Relaxed structures: Rb2Se3

A uniaxial stress strained Rb2Se3 along [010]. Positive strain is tensile. The atoms and the rest of the lattice relaxed, so that the only stress is the imposed one.

Rb2Se3 (Cmc21), relaxed in vdW-DF-C09 (SIESTA):
{"group": "Cmc2_1", "cell": {"a": 7.643, "b": 10.922, "c": 7.701}, "sites": [["Rb", "4a", 0, 0.0934, 0.6306], ["Rb", "4a", 0, 0.4177, 0.849], ["Se", "4a", 0, 0.2145, 0.1884], ["Se", "8b", 0.2491, 0.3355, 0.4971]]}

Rb2Se3 (Cmc21), -0.75% uniaxial strain along [010], relaxed in PBEsol (VASP):
{"group": "Cmc2_1", "cell": {"a": 7.616, "b": 10.902, "c": 7.737}, "sites": [["Rb", "4a", 0, 0.0932, 0.6314], ["Rb", "4a", 0, 0.4181, 0.849], ["Se", "4a", 0, 0.2134, 0.1826], ["Se", "8b", 0.2475, 0.167, 0.9996]]}

Rb2Se3 (Cmc21), -0.75% uniaxial strain along [010], relaxed in vdW-DF-C09 (SIESTA):
{"group": "Cmc2_1", "cell": {"a": 7.659, "b": 10.84, "c": 7.719}, "sites": [["Rb", "4a", 0, 0.0932, 0.6314], ["Rb", "4a", 0, 0.4191, 0.8474], ["Se", "4a", 0, 0.2158, 0.1886], ["Se", "8b", 0.2498, 0.3348, 0.4974]]}

Rb2Se3 (Cmc21), -1.5% uniaxial strain along [010], relaxed in PBEsol (VASP):
{"group": "Cmc2_1", "cell": {"a": 7.634, "b": 10.819, "c": 7.754}, "sites": [["Rb", "4a", 0, 0.093, 0.6323], ["Rb", "4a", 0, 0.4195, 0.8474], ["Se", "4a", 0, 0.2147, 0.1827], ["Se", "8b", 0.2466, 0.1676, 0.9999]]}

Rb2Se3 (Cmc21), -1.5% uniaxial strain along [010], relaxed in vdW-DF-C09 (SIESTA):
{"group": "Cmc2_1", "cell": {"a": 7.674, "b": 10.758, "c": 7.736}, "sites": [["Rb", "4a", 0, 0.0932, 0.6321], ["Rb", "4a", 0, 0.4203, 0.846], ["Se", "4a", 0, 0.2169, 0.1887], ["Se", "8b", 0.2494, 0.1656, 0.9977]]}

Rb2Se3 (Cmc21), -2.25% uniaxial strain along [010], relaxed in PBEsol (VASP):
{"group": "Cmc2_1", "cell": {"a": 7.652, "b": 10.737, "c": 7.772}, "sites": [["Rb", "4a", 0, 0.0929, 0.6332], ["Rb", "4a", 0, 0.421, 0.8458], ["Se", "4a", 0, 0.2159, 0.1828], ["Se", "8b", 0.2457, 0.1683, 0.0002]]}

Rb2Se3 (Cmc21), -2.25% uniaxial strain along [010], relaxed in vdW-DF-C09 (SIESTA):
{"group": "Cmc2_1", "cell": {"a": 7.688, "b": 10.676, "c": 7.753}, "sites": [["Rb", "4a", 0, 0.0931, 0.633], ["Rb", "4a", 0, 0.4214, 0.8446], ["Se", "4a", 0, 0.2179, 0.1887], ["Se", "8b", 0.2487, 0.166, 0.998]]}

Rb2Se3 (Cmc21), -2.25% uniaxial strain along [010], other dimensions held, relaxed in PBEsol (VASP):
{"group": "Cmc2_1", "cell": {"a": 7.599, "b": 10.737, "c": 7.719}, "sites": [["Rb", "4a", 0, 0.0923, 0.6329], ["Rb", "4a", 0, 0.4208, 0.8465], ["Se", "4a", 0, 0.2161, 0.1839], ["Se", "8b", 0.2471, 0.1683, 0.9995]]}

Rb2Se3 (Cmc21), -2.25% uniaxial strain along [010], other dimensions held, relaxed in vdW-DF-C09 (SIESTA):
{"group": "Cmc2_1", "cell": {"a": 7.642, "b": 10.676, "c": 7.699}, "sites": [["Rb", "4a", 0, 0.0925, 0.6323], ["Rb", "4a", 0, 0.421, 0.8451], ["Se", "4a", 0, 0.2182, 0.1901], ["Se", "8b", 0.2496, 0.1659, 0.9973]]}
